Relaxed structures: SnSe2

Sheets with different numbers of (0001) layers were taken from layered SnSe2, stacked as in the bulk. Each sheet stands free in vacuum, and its atoms and in-plane lattice relaxed.

A sheet of SnSe2 (P-3m1), 2 layers, relaxed in PBE+D3(BJ) (VASP):
6
Lattice="3.8348 0 0 -1.9174 3.321 0 0 0 22.1792" pbc="T T F"
Se 1.917 1.107 6.492
Sn 0 0 8.089
Se 0 2.214 9.687
Se 1.917 1.107 12.492
Sn 0 0 14.09
Se 0 2.214 15.687

A sheet of SnSe2 (P-3m1), 5 layers, relaxed in PBE+D3(BJ) (VASP):
15
Lattice="3.838 0 0 -1.919 3.3238 0 0 0 40.1647" pbc="T T F"
Se 1.919 1.108 6.439
Sn 0 0 8.035
Se 0 2.216 9.632
Se 1.919 1.108 12.455
Sn 0 0 14.05
Se 0 2.216 15.645
Se 1.919 1.108 18.487
Sn 0 0 20.082
Se 0 2.216 21.678
Se 1.919 1.108 24.519
Sn 0 0 26.114
Se 0 2.216 27.71
Se 1.919 1.108 30.532
Sn 0 0 32.129
Se 0 2.216 33.726
